Relaxed structures from a DFT study of Sr on Ge's site in Ge (Fd-3m)

They can include metastable forms and reference structures, such as a clean host or a free molecule. Learned potentials proposed many of the starting structures, and made any amorphous part.

A periodic cell (Ge53Sr, charge -2), relaxed in r2SCAN:
54
Lattice="8.5147 -8.5147 0 8.5147 0 8.5147 0 -8.5147 8.5147" pbc="T T T"
Ge 4.96 -3.56 1.892
Sr 9.228 -7.794 2.009
Ge 2.918 -1.477 2.848
Ge 7.032 -5.597 2.856
Ge 3.581 -4.932 3.464
Ge 9.166 -10.718 3.552
Ge 6.311 -7.864 3.553
Ge 7.782 -9.249 4.945
Ge 4.891 -6.408 4.946
Ge 2.106 -3.624 4.949
Ge 7.822 -3.472 4.948
Ge 5.04 -0.693 4.94
Ge 10.678 -6.353 4.957
Ge 12.075 -10.655 6.309
Ge 6.372 -4.955 6.311
Ge 9.288 -13.58 6.399
Ge 6.367 -10.665 6.352
Ge 9.227 -7.803 6.354
Ge 3.451 -7.742 6.396
Ge 7.841 -12.098 7.7
Ge 4.933 -9.19 7.697
Ge 10.659 -9.244 7.75
Ge 13.516 -6.427 7.683
Ge 10.602 -3.512 7.686
Ge 7.786 -6.371 7.75
Ge 4.966 -3.547 7.754
Ge 1.879 -6.638 7.937
Ge 8.059 -0.448 7.939
Ge 12 -13.541 9.04
Ge 14.969 -10.575 9.031
Ge 6.445 -13.558 9.068
Ge 3.479 -10.588 9.067
Ge 9.211 -10.658 9.17
Ge 6.37 -7.818 9.169
Ge 12.076 -7.79 9.16
Ge 9.238 -4.952 9.162
Ge 10.68 -12.082 10.54
Ge 13.509 -9.252 10.529
Ge 4.947 -6.347 10.537
Ge 7.775 -3.52 10.53
Ge 7.79 -9.239 10.596
Ge 10.652 -6.378 10.588
Ge 14.921 -13.49 11.983
Ge 6.338 -10.693 11.975
Ge 12.055 -10.622 11.984
Ge 9.223 -7.807 12.01
Ge 12.143 -16.246 12.078
Ge 9.299 -13.401 12.084
Ge 13.486 -12.058 13.38
Ge 10.644 -9.224 13.435
Ge 7.806 -6.385 13.434
Ge 14.998 -16.386 14.905
Ge 12.091 -13.451 14.864
Ge 9.156 -10.541 14.912

A periodic cell (Ge53Sr), relaxed in r2SCAN:
54
Lattice="8.5147 -8.5147 0 8.5147 0 8.5147 0 -8.5147 8.5147" pbc="T T T"
Sr 9.033 -7.564 1.993
Ge 2.481 -1.06 2.057
Ge 5.154 -3.734 2.27
Ge 7.023 -5.603 2.661
Ge 9.282 -10.694 3.468
Ge 6.207 -7.782 3.595
Ge 3.506 -5.02 3.598
Ge 7.85 -9.196 4.842
Ge 10.616 -6.432 4.845
Ge 2.118 -3.567 4.983
Ge 4.997 -0.7 4.993
Ge 4.835 -6.433 5.113
Ge 7.843 -3.408 5.135
Ge 6.414 -10.637 6.241
Ge 9.222 -7.804 6.342
Ge 9.275 -13.578 6.367
Ge 12.081 -10.662 6.371
Ge 6.36 -4.95 6.387
Ge 3.43 -7.855 6.493
Ge 7.879 -12.021 7.646
Ge 13.45 -6.451 7.647
Ge 5.02 -9.267 7.734
Ge 10.65 -9.227 7.749
Ge 10.684 -3.606 7.734
Ge 7.803 -6.387 7.758
Ge 4.962 -3.551 7.833
Ge 1.852 -6.644 7.937
Ge 8.062 -0.421 7.962
Ge 6.441 -13.524 8.915
Ge 11.973 -13.579 9.063
Ge 3.787 -10.885 9.123
Ge 14.994 -10.554 9.059
Ge 9.221 -10.641 9.18
Ge 6.395 -7.826 9.184
Ge 12.064 -7.794 9.177
Ge 9.241 -4.978 9.184
Ge 10.659 -12.086 10.54
Ge 13.504 -9.237 10.535
Ge 4.943 -6.385 10.539
Ge 7.799 -3.523 10.536
Ge 7.816 -9.228 10.612
Ge 10.643 -6.398 10.61
Ge 14.915 -13.496 11.947
Ge 12.121 -16.386 11.991
Ge 12.065 -10.641 11.98
Ge 9.235 -7.817 12.049
Ge 9.198 -13.288 12.131
Ge 6.441 -10.605 12.116
Ge 13.498 -12.077 13.352
Ge 10.666 -9.253 13.445
Ge 7.795 -6.375 13.414
Ge 12.06 -13.507 14.755
Ge 15.003 -16.366 14.889
Ge 9.272 -10.517 15.028

A periodic cell (Ge53Sr, charge -1, atomic moments summing to 0.6 μB), relaxed in r2SCAN:
54
Lattice="8.5147 -8.5147 0 8.5147 0 8.5147 0 -8.5147 8.5147" pbc="T T T"
Sr 8.897 -7.448 1.885
Ge 2.368 -0.939 1.987
Ge 5.119 -3.702 2.163
Ge 6.954 -5.527 2.926
Ge 9.293 -10.678 3.456
Ge 6.246 -7.831 3.636
Ge 3.531 -4.995 3.562
Ge 7.854 -9.247 4.878
Ge 10.672 -6.438 4.883
Ge 2.119 -3.569 4.952
Ge 4.995 -0.7 4.954
Ge 4.841 -6.432 5.086
Ge 7.846 -3.421 5.098
Ge 9.284 -13.565 6.348
Ge 6.417 -10.671 6.287
Ge 9.236 -7.818 6.343
Ge 12.081 -10.66 6.351
Ge 6.366 -4.952 6.38
Ge 3.438 -7.838 6.478
Ge 7.865 -12.085 7.685
Ge 4.997 -9.27 7.728
Ge 13.509 -6.445 7.683
Ge 10.691 -3.58 7.727
Ge 10.658 -9.239 7.762
Ge 7.81 -6.394 7.753
Ge 4.963 -3.546 7.82
Ge 1.861 -6.627 7.908
Ge 8.05 -0.432 7.923
Ge 6.493 -13.586 9.051
Ge 11.981 -13.574 9.06
Ge 3.739 -10.837 9.148
Ge 14.995 -10.559 9.058
Ge 9.222 -10.665 9.181
Ge 6.391 -7.833 9.171
Ge 12.084 -7.798 9.178
Ge 9.25 -4.972 9.169
Ge 4.943 -6.388 10.534
Ge 7.81 -3.52 10.533
Ge 10.662 -12.101 10.557
Ge 7.813 -9.238 10.603
Ge 13.519 -9.241 10.553
Ge 10.652 -6.395 10.602
Ge 14.922 -13.498 11.936
Ge 12.107 -16.388 11.975
Ge 12.071 -10.649 11.988
Ge 9.237 -7.82 12.036
Ge 6.414 -10.634 12.079
Ge 9.257 -13.338 12.169
Ge 13.508 -12.087 13.362
Ge 10.666 -9.252 13.441
Ge 7.798 -6.377 13.408
Ge 12.096 -13.511 14.803
Ge 14.988 -16.377 14.866
Ge 9.255 -10.53 15.006

A periodic cell (Ge53Sr, charge -1, atomic moments summing to 0.6 μB), relaxed in r2SCAN:
54
Lattice="8.5147 -8.5147 0 8.5147 0 8.5147 0 -8.5147 8.5147" pbc="T T T"
Sr 9.566 -8.148 1.835
Ge 7.597 -6.14 2.045
Ge 4.854 -3.425 2.124
Ge 2.999 -1.546 2.902
Ge 6.368 -7.717 3.494
Ge 9.218 -10.75 3.65
Ge 3.542 -4.961 3.565
Ge 7.808 -9.148 4.906
Ge 10.593 -6.355 4.904
Ge 4.947 -6.383 4.975
Ge 7.815 -3.497 4.966
Ge 2.104 -3.657 5.091
Ge 5.084 -0.663 5.08
Ge 6.395 -10.597 6.315
Ge 12.088 -10.647 6.392
Ge 9.23 -7.779 6.385
Ge 3.492 -7.728 6.4
Ge 6.379 -4.933 6.368
Ge 9.225 -13.572 6.502
Ge 4.981 -9.157 7.718
Ge 13.458 -6.356 7.75
Ge 10.587 -3.542 7.708
Ge 7.803 -12.012 7.755
Ge 10.659 -9.211 7.786
Ge 7.796 -6.356 7.784
Ge 4.977 -3.532 7.837
Ge 1.936 -6.603 7.948
Ge 8.041 -0.496 7.931
Ge 11.999 -13.532 9.099
Ge 6.249 -13.322 9.138
Ge 3.468 -10.555 9.056
Ge 14.983 -10.551 9.098
Ge 9.222 -10.62 9.215
Ge 6.39 -7.795 9.213
Ge 12.068 -7.775 9.212
Ge 9.237 -4.95 9.212
Ge 10.664 -12.066 10.584
Ge 7.808 -9.204 10.638
Ge 13.518 -9.21 10.583
Ge 4.956 -6.35 10.585
Ge 10.645 -6.372 10.636
Ge 7.802 -3.505 10.585
Ge 14.917 -13.465 12.033
Ge 9.171 -13.429 12.015
Ge 12.066 -10.611 12.004
Ge 6.388 -10.616 12.071
Ge 9.228 -7.788 12.071
Ge 12.187 -16.281 12.158
Ge 13.483 -12.033 13.417
Ge 10.66 -9.215 13.466
Ge 7.804 -6.363 13.48
Ge 12.042 -13.459 14.825
Ge 9.167 -10.565 14.902
Ge 15.006 -16.301 15.006

A periodic cell (Ge53Sr, charge -1, atomic moments summing to 0.6 μB), relaxed in r2SCAN:
54
Lattice="8.5147 -8.5147 0 8.5147 0 8.5147 0 -8.5147 8.5147" pbc="T T T"
Sr 9.227 -7.789 2.004
Ge 4.969 -3.554 2.017
Ge 7.113 -5.691 2.695
Ge 2.813 -1.381 2.676
Ge 3.556 -4.958 3.506
Ge 9.19 -10.753 3.562
Ge 6.278 -7.841 3.561
Ge 7.804 -9.229 4.914
Ge 10.651 -6.379 4.919
Ge 4.888 -6.402 4.986
Ge 2.115 -3.627 4.989
Ge 7.818 -3.464 4.999
Ge 5.049 -0.699 4.992
Ge 12.079 -10.66 6.339
Ge 6.382 -10.648 6.327
Ge 6.368 -4.953 6.339
Ge 9.272 -13.584 6.412
Ge 3.447 -7.758 6.412
Ge 9.227 -7.804 6.353
Ge 7.848 -12.063 7.699
Ge 4.966 -9.184 7.699
Ge 13.487 -6.426 7.692
Ge 10.602 -3.544 7.696
Ge 10.657 -9.237 7.752
Ge 7.792 -6.375 7.75
Ge 4.965 -3.551 7.786
Ge 1.874 -6.642 7.942
Ge 8.064 -0.447 7.953
Ge 6.409 -13.506 9.038
Ge 3.532 -10.629 9.041
Ge 14.977 -10.57 9.046
Ge 11.988 -13.553 9.054
Ge 9.216 -10.645 9.18
Ge 6.386 -7.815 9.179
Ge 12.068 -7.794 9.174
Ge 9.234 -4.965 9.175
Ge 10.673 -12.077 10.542
Ge 13.502 -9.254 10.534
Ge 4.953 -6.356 10.538
Ge 7.776 -3.53 10.535
Ge 7.802 -9.229 10.607
Ge 10.646 -6.385 10.599
Ge 14.914 -13.49 11.993
Ge 6.373 -10.659 12.023
Ge 12.055 -10.629 11.993
Ge 9.225 -7.804 12.031
Ge 12.179 -16.282 12.086
Ge 9.261 -13.368 12.09
Ge 13.485 -12.059 13.387
Ge 10.649 -9.228 13.443
Ge 7.801 -6.38 13.442
Ge 12.073 -13.471 14.839
Ge 15.007 -16.367 14.929
Ge 9.178 -10.535 14.934

A periodic cell (Ge53Sr, charge -2), relaxed in r2SCAN:
54
Lattice="8.5147 -8.5147 0 8.5147 0 8.5147 0 -8.5147 8.5147" pbc="T T T"
Sr 9.704 -8.562 1.571
Ge 7.895 -6.377 1.939
Ge 4.984 -3.561 2.106
Ge 3.093 -1.662 3.14
Ge 6.443 -7.704 3.491
Ge 3.577 -4.985 3.59
Ge 9.21 -10.76 3.719
Ge 10.594 -6.321 4.94
Ge 7.785 -9.183 4.95
Ge 4.975 -6.43 4.98
Ge 7.828 -3.525 4.965
Ge 5.007 -0.677 5.027
Ge 2.123 -3.678 5.119
Ge 12.094 -10.661 6.446
Ge 6.371 -10.613 6.372
Ge 9.233 -7.788 6.393
Ge 3.483 -7.733 6.42
Ge 6.381 -4.948 6.383
Ge 9.204 -13.578 6.494
Ge 7.784 -12.052 7.782
Ge 4.932 -9.194 7.769
Ge 10.656 -9.212 7.815
Ge 7.799 -6.371 7.808
Ge 13.482 -6.334 7.767
Ge 10.609 -3.502 7.752
Ge 7.972 -0.461 7.795
Ge 4.991 -3.561 7.872
Ge 1.862 -6.619 7.958
Ge 11.973 -13.544 9.117
Ge 14.99 -10.533 9.1
Ge 6.389 -13.471 9.232
Ge 3.548 -10.655 9.201
Ge 9.22 -10.643 9.223
Ge 6.367 -7.804 9.229
Ge 12.092 -7.773 9.217
Ge 9.238 -4.939 9.225
Ge 10.659 -12.079 10.613
Ge 7.803 -9.22 10.643
Ge 13.557 -9.189 10.602
Ge 4.919 -6.364 10.606
Ge 10.66 -6.369 10.642
Ge 7.81 -3.485 10.608
Ge 9.158 -13.454 12.022
Ge 14.891 -13.451 12.018
Ge 12.073 -10.597 11.988
Ge 12.08 -16.265 12.134
Ge 6.391 -10.639 12.088
Ge 9.226 -7.789 12.068
Ge 13.469 -12.02 13.427
Ge 10.672 -9.215 13.464
Ge 7.784 -6.346 13.451
Ge 14.92 -16.286 14.919
Ge 12.042 -13.437 14.87
Ge 9.171 -10.575 14.884

A periodic cell (Ge53Sr, charge -2), relaxed in r2SCAN:
54
Lattice="8.5147 -8.5147 0 8.5147 0 8.5147 0 -8.5147 8.5147" pbc="T T T"
Ge 1.966 -0.556 1.912
Ge 4.86 -3.451 2.061
Ge 6.823 -5.433 3.073
Ge 9.308 -10.626 3.451
Ge 6.412 -7.872 3.513
Ge 3.533 -4.964 3.529
Ge 7.859 -9.279 4.896
Ge 4.975 -6.413 4.927
Ge 10.668 -6.435 4.922
Ge 2.086 -3.567 4.918
Ge 4.966 -0.677 4.939
Ge 7.831 -3.471 5.033
Ge 6.428 -10.688 6.323
Ge 12.067 -10.675 6.339
Ge 3.598 -7.843 6.313
Ge 9.311 -13.572 6.359
Ge 9.22 -7.827 6.362
Ge 6.374 -4.968 6.393
Ge 7.846 -12.122 7.732
Ge 4.986 -9.278 7.73
Ge 2.081 -6.651 7.744
Ge 13.495 -6.42 7.735
Ge 10.649 -9.256 7.771
Ge 7.8 -6.403 7.784
Ge 4.95 -3.562 7.81
Ge 10.662 -3.551 7.758
Ge 8.035 -0.562 7.865
Ge 12.015 -13.598 9.074
Ge 14.978 -10.612 9.067
Ge 6.282 -13.399 9.166
Ge 9.215 -10.681 9.198
Ge 3.452 -10.548 9.199
Ge 6.371 -7.843 9.187
Ge 12.073 -7.818 9.195
Ge 9.232 -4.97 9.19
Sr 8.584 -15.439 9.774
Ge 10.652 -12.144 10.562
Ge 7.791 -9.254 10.613
Ge 13.534 -9.264 10.553
Ge 4.925 -6.423 10.585
Ge 10.644 -6.395 10.609
Ge 7.805 -3.523 10.579
Ge 12.017 -16.409 11.989
Ge 14.916 -13.518 11.973
Ge 12.081 -10.687 11.973
Ge 9.226 -7.831 12.034
Ge 9.238 -13.438 12.135
Ge 6.36 -10.645 12.066
Ge 13.501 -12.103 13.404
Ge 10.68 -9.27 13.407
Ge 7.798 -6.402 13.445
Ge 14.956 -16.392 14.901
Ge 12.069 -13.506 14.854
Ge 9.247 -10.591 14.93

A periodic cell (Ge127Sr, charge -2), relaxed in r2SCAN:
128
Lattice="11.353 -11.353 0 11.353 0 11.353 0 -11.353 11.353" pbc="T T T"
Sr 12.53 -11.359 1.524
Ge 10.682 -9.208 1.977
Ge 7.802 -6.392 2.133
Ge 4.996 -3.587 2.086
Ge 3.071 -1.657 3.092
Ge 9.251 -10.55 3.503
Ge 6.387 -7.814 3.567
Ge 3.558 -4.979 3.565
Ge 12.032 -13.595 3.681
Ge 10.615 -12.028 4.951
Ge 7.802 -9.241 4.976
Ge 13.433 -9.184 4.951
Ge 4.963 -6.406 4.981
Ge 10.642 -6.371 4.977
Ge 7.805 -3.542 4.968
Ge 5.014 -0.679 5.026
Ge 2.111 -3.659 5.084
Ge 9.223 -13.475 6.377
Ge 14.912 -13.494 6.416
Ge 6.384 -10.644 6.395
Ge 12.065 -10.646 6.391
Ge 3.543 -7.818 6.412
Ge 9.218 -7.803 6.391
Ge 6.388 -4.973 6.398
Ge 12.043 -16.406 6.481
Ge 10.634 -14.9 7.806
Ge 7.802 -12.071 7.804
Ge 13.484 -12.066 7.815
Ge 4.957 -9.251 7.813
Ge 10.641 -9.226 7.805
Ge 16.314 -9.218 7.8
Ge 7.803 -6.395 7.82
Ge 13.479 -6.385 7.8
Ge 4.971 -3.563 7.833
Ge 10.648 -3.554 7.795
Ge 7.822 -0.706 7.833
Ge 2.107 -6.459 7.877
Ge 9.219 -16.316 9.223
Ge 14.897 -16.345 9.244
Ge 6.376 -13.479 9.228
Ge 12.06 -13.487 9.234
Ge 17.753 -13.494 9.245
Ge 3.493 -10.584 9.249
Ge 9.215 -10.643 9.229
Ge 14.906 -10.644 9.233
Ge 6.367 -7.81 9.233
Ge 12.059 -7.803 9.231
Ge 9.221 -4.961 9.23
Ge 12.067 -19.231 9.296
Ge 10.63 -17.747 10.634
Ge 7.798 -14.905 10.637
Ge 13.477 -14.912 10.648
Ge 10.636 -12.064 10.642
Ge 16.331 -12.062 10.647
Ge 4.942 -12.042 10.607
Ge 7.789 -9.231 10.648
Ge 13.482 -9.223 10.643
Ge 19.156 -9.21 10.631
Ge 10.643 -6.379 10.647
Ge 16.314 -6.384 10.63
Ge 13.444 -3.531 10.599
Ge 10.75 -0.533 10.637
Ge 4.95 -6.409 10.675
Ge 7.821 -3.548 10.673
Ge 1.934 -9.404 10.764
Ge 14.825 -19.216 11.984
Ge 3.557 -13.509 12.021
Ge 20.633 -13.409 11.966
Ge 9.202 -19.139 12.077
Ge 6.411 -16.359 12.055
Ge 12.056 -16.336 12.069
Ge 17.738 -16.33 12.057
Ge 9.218 -13.487 12.066
Ge 14.903 -13.485 12.062
Ge 6.366 -10.657 12.068
Ge 12.06 -10.646 12.067
Ge 17.755 -10.641 12.066
Ge 9.218 -7.806 12.063
Ge 14.906 -7.805 12.066
Ge 12.072 -4.96 12.068
Ge 10.63 -3.521 13.449
Ge 13.477 -17.774 13.47
Ge 10.639 -14.907 13.479
Ge 16.329 -14.903 13.477
Ge 7.799 -12.069 13.482
Ge 13.482 -12.067 13.48
Ge 19.211 -12.05 13.463
Ge 4.936 -9.208 13.452
Ge 10.638 -9.223 13.481
Ge 16.328 -9.226 13.479
Ge 7.802 -6.388 13.487
Ge 13.489 -6.389 13.484
Ge 11.976 -19.15 14.876
Ge 17.724 -19.168 14.893
Ge 9.217 -16.318 14.912
Ge 14.889 -16.329 14.878
Ge 20.582 -16.307 14.89
Ge 6.379 -13.489 14.909
Ge 12.055 -13.484 14.905
Ge 17.759 -13.461 14.873
Ge 9.219 -10.647 14.906
Ge 14.901 -10.641 14.903
Ge 12.064 -7.807 14.907
Ge 14.931 -21.953 14.964
Ge 16.311 -17.737 16.305
Ge 13.483 -14.908 16.31
Ge 19.155 -14.892 16.303
Ge 10.641 -12.061 16.325
Ge 16.331 -12.065 16.308
Ge 7.795 -9.225 16.317
Ge 13.478 -9.23 16.327
Ge 10.638 -6.383 16.312
Ge 14.887 -19.157 17.73
Ge 20.573 -19.157 17.729
Ge 12.055 -16.319 17.741
Ge 17.734 -16.316 17.73
Ge 14.897 -13.476 17.729
Ge 17.775 -21.99 17.795
Ge 9.22 -13.484 17.75
Ge 12.062 -10.649 17.756
Ge 19.152 -17.735 19.146
Ge 16.315 -14.898 19.147
Ge 13.49 -12.072 19.168
Ge 10.632 -9.216 19.156
Ge 20.579 -22 20.581
Ge 17.727 -19.154 20.571
Ge 14.888 -16.312 20.573
Ge 11.991 -13.453 20.567

A periodic cell (Ge127Sr), relaxed in r2SCAN:
128
Lattice="11.353 -11.353 0 11.353 0 11.353 0 -11.353 11.353" pbc="T T T"
Sr 11.852 -10.413 1.916
Ge 7.872 -6.451 2.162
Ge 5.015 -3.589 2.159
Ge 2.491 -1.067 2.227
Ge 9.869 -8.447 2.729
Ge 12.088 -13.534 3.539
Ge 9.069 -10.622 3.63
Ge 6.363 -7.812 3.578
Ge 3.531 -4.964 3.555
Ge 10.67 -12.038 4.933
Ge 13.461 -9.251 4.93
Ge 4.953 -6.372 4.976
Ge 2.128 -3.57 5.013
Ge 7.796 -3.532 4.976
Ge 4.994 -0.707 5.016
Ge 7.691 -9.227 5.091
Ge 10.646 -6.264 5.096
Ge 9.223 -13.467 6.346
Ge 12.055 -16.338 6.413
Ge 14.899 -13.478 6.401
Ge 12.058 -10.635 6.397
Ge 3.541 -7.803 6.394
Ge 9.207 -7.786 6.409
Ge 6.379 -4.957 6.394
Ge 6.308 -10.657 6.486
Ge 10.642 -14.876 7.779
Ge 7.816 -12.067 7.8
Ge 13.481 -12.058 7.81
Ge 10.634 -9.212 7.81
Ge 16.297 -9.22 7.779
Ge 2.124 -6.406 7.819
Ge 7.794 -6.371 7.827
Ge 13.487 -6.397 7.799
Ge 4.966 -3.546 7.82
Ge 7.828 -0.703 7.821
Ge 4.905 -9.218 7.871
Ge 10.639 -3.477 7.874
Ge 9.224 -16.296 9.199
Ge 14.894 -16.325 9.227
Ge 6.406 -13.495 9.212
Ge 12.053 -13.473 9.227
Ge 17.745 -13.475 9.227
Ge 9.219 -10.639 9.23
Ge 14.895 -10.632 9.228
Ge 6.361 -7.785 9.242
Ge 12.059 -7.798 9.231
Ge 9.209 -4.94 9.241
Ge 12.119 -19.215 9.25
Ge 3.464 -10.597 9.291
Ge 10.698 -17.701 10.563
Ge 7.807 -14.911 10.649
Ge 13.479 -14.895 10.635
Ge 10.638 -12.055 10.647
Ge 16.318 -12.057 10.635
Ge 4.998 -12.029 10.584
Ge 19.124 -9.275 10.564
Ge 7.795 -9.212 10.636
Ge 13.475 -9.218 10.647
Ge 10.636 -6.371 10.638
Ge 16.334 -6.386 10.65
Ge 13.455 -3.574 10.585
Ge 4.95 -6.377 10.672
Ge 7.799 -3.53 10.669
Ge 1.928 -9.399 10.792
Ge 10.819 -0.502 10.803
Ge 9.228 -19.157 11.859
Ge 3.688 -13.616 11.915
Ge 14.836 -19.209 11.97
Ge 20.629 -13.416 11.971
Ge 6.42 -16.352 12.088
Ge 12.055 -16.305 12.063
Ge 17.731 -16.308 12.063
Ge 9.221 -13.482 12.065
Ge 14.892 -13.469 12.059
Ge 6.388 -10.642 12.065
Ge 12.058 -10.639 12.074
Ge 17.727 -10.632 12.064
Ge 9.22 -7.797 12.059
Ge 14.901 -7.798 12.064
Ge 12.065 -4.963 12.065
Ge 13.499 -17.733 13.439
Ge 19.156 -12.076 13.438
Ge 4.956 -9.194 13.437
Ge 10.618 -3.531 13.439
Ge 10.643 -14.889 13.485
Ge 16.313 -14.886 13.478
Ge 7.811 -12.054 13.479
Ge 13.48 -12.056 13.487
Ge 10.635 -9.215 13.482
Ge 16.31 -9.219 13.484
Ge 7.8 -6.377 13.474
Ge 13.475 -6.388 13.48
Ge 14.963 -22.022 14.891
Ge 17.736 -19.16 14.891
Ge 9.234 -16.295 14.929
Ge 14.889 -16.309 14.899
Ge 20.583 -16.313 14.89
Ge 6.389 -13.461 14.91
Ge 12.06 -13.475 14.912
Ge 17.732 -13.462 14.902
Ge 9.224 -10.64 14.91
Ge 14.897 -10.636 14.913
Ge 12.06 -7.804 14.91
Ge 12.043 -18.997 14.988
Ge 16.321 -17.729 16.297
Ge 13.478 -14.892 16.331
Ge 19.152 -14.9 16.297
Ge 10.646 -12.055 16.327
Ge 16.311 -12.055 16.333
Ge 7.802 -9.22 16.318
Ge 13.475 -9.225 16.328
Ge 10.64 -6.38 16.317
Ge 14.888 -19.156 17.697
Ge 20.581 -19.16 17.739
Ge 17.738 -16.316 17.737
Ge 9.224 -13.471 17.746
Ge 17.76 -21.988 17.768
Ge 12.078 -16.236 17.843
Ge 14.89 -13.471 17.752
Ge 12.058 -10.639 17.759
Ge 19.16 -17.738 19.146
Ge 16.318 -14.899 19.15
Ge 13.478 -12.058 19.183
Ge 10.637 -9.218 19.174
Ge 20.636 -22.052 20.605
Ge 17.719 -19.155 20.553
Ge 14.915 -16.341 20.565
Ge 12.018 -13.391 20.652

A periodic cell (Ge127Sr, charge -1, atomic moments summing to 0.6 μB), relaxed in r2SCAN:
128
Lattice="11.353 -11.353 0 11.353 0 11.353 0 -11.353 11.353" pbc="T T T"
Sr 11.684 -10.251 1.815
Ge 7.845 -6.428 2.128
Ge 2.332 -0.911 2.081
Ge 5.022 -3.601 2.152
Ge 9.757 -8.336 2.959
Ge 12.116 -13.504 3.527
Ge 6.371 -7.806 3.575
Ge 3.541 -4.968 3.567
Ge 9.099 -10.655 3.661
Ge 10.677 -12.069 4.953
Ge 13.492 -9.26 4.953
Ge 4.958 -6.387 4.985
Ge 2.125 -3.562 5.003
Ge 7.807 -3.539 4.984
Ge 4.984 -0.707 5.005
Ge 7.697 -9.238 5.087
Ge 10.656 -6.275 5.09
Ge 12.057 -16.333 6.407
Ge 9.229 -13.48 6.367
Ge 14.9 -13.481 6.406
Ge 12.06 -10.64 6.402
Ge 3.543 -7.809 6.411
Ge 9.208 -7.79 6.418
Ge 6.382 -4.963 6.406
Ge 6.308 -10.657 6.489
Ge 10.64 -14.894 7.8
Ge 7.813 -12.069 7.805
Ge 13.48 -12.06 7.819
Ge 10.637 -9.218 7.817
Ge 16.314 -9.219 7.801
Ge 2.118 -6.4 7.821
Ge 7.796 -6.377 7.841
Ge 13.488 -6.394 7.806
Ge 4.966 -3.547 7.83
Ge 7.82 -0.702 7.82
Ge 4.905 -9.233 7.886
Ge 10.653 -3.482 7.889
Ge 9.23 -16.32 9.219
Ge 14.894 -16.327 9.239
Ge 6.405 -13.492 9.22
Ge 12.057 -13.483 9.235
Ge 17.746 -13.476 9.24
Ge 9.22 -10.644 9.236
Ge 14.903 -10.637 9.234
Ge 12.061 -7.801 9.237
Ge 12.121 -19.205 9.25
Ge 3.471 -10.617 9.302
Ge 6.362 -7.794 9.255
Ge 9.213 -4.943 9.255
Ge 10.681 -17.74 10.596
Ge 7.809 -14.912 10.646
Ge 4.984 -12.056 10.615
Ge 19.16 -9.264 10.592
Ge 7.796 -9.223 10.649
Ge 13.48 -9.223 10.649
Ge 10.641 -6.376 10.65
Ge 16.33 -6.389 10.646
Ge 13.476 -3.567 10.614
Ge 13.474 -14.904 10.651
Ge 10.642 -12.062 10.65
Ge 16.324 -12.054 10.651
Ge 4.947 -6.385 10.682
Ge 7.803 -3.53 10.682
Ge 1.935 -9.4 10.774
Ge 10.815 -0.511 10.785
Ge 9.255 -19.191 11.957
Ge 14.834 -19.216 11.982
Ge 3.671 -13.605 11.995
Ge 20.633 -13.417 11.983
Ge 6.41 -16.345 12.07
Ge 12.051 -16.325 12.073
Ge 17.729 -16.309 12.071
Ge 9.221 -13.485 12.072
Ge 14.897 -13.477 12.067
Ge 6.379 -10.646 12.074
Ge 12.059 -10.64 12.077
Ge 17.744 -10.63 12.072
Ge 9.22 -7.802 12.067
Ge 14.902 -7.802 12.071
Ge 12.065 -4.96 12.073
Ge 13.496 -17.75 13.461
Ge 10.641 -14.898 13.492
Ge 16.312 -14.892 13.495
Ge 7.805 -12.061 13.487
Ge 13.481 -12.062 13.489
Ge 19.168 -12.076 13.459
Ge 4.94 -9.209 13.456
Ge 10.639 -9.219 13.489
Ge 16.315 -9.221 13.491
Ge 7.799 -6.379 13.481
Ge 13.48 -6.385 13.487
Ge 10.63 -3.519 13.456
Ge 14.928 -22.051 14.88
Ge 17.73 -19.167 14.889
Ge 9.223 -16.309 14.928
Ge 14.889 -16.32 14.906
Ge 20.587 -16.31 14.888
Ge 6.389 -13.475 14.921
Ge 12.058 -13.477 14.916
Ge 17.738 -13.468 14.906
Ge 9.224 -10.645 14.913
Ge 14.895 -10.639 14.915
Ge 12.064 -7.805 14.913
Ge 12.077 -19.031 15.022
Ge 16.322 -17.739 16.306
Ge 13.479 -14.895 16.332
Ge 19.159 -14.901 16.305
Ge 10.646 -12.057 16.337
Ge 16.314 -12.059 16.333
Ge 7.801 -9.22 16.319
Ge 13.476 -9.227 16.337
Ge 10.639 -6.381 16.318
Ge 14.899 -19.163 17.721
Ge 20.58 -19.161 17.74
Ge 17.74 -16.32 17.736
Ge 17.753 -21.991 17.763
Ge 12.076 -16.24 17.845
Ge 9.227 -13.478 17.762
Ge 14.892 -13.474 17.751
Ge 12.057 -10.64 17.769
Ge 19.16 -17.741 19.151
Ge 16.322 -14.902 19.152
Ge 13.481 -12.064 19.186
Ge 10.634 -9.215 19.18
Ge 20.625 -22.057 20.602
Ge 17.74 -19.162 20.574
Ge 14.911 -16.34 20.571
Ge 12.034 -13.402 20.664
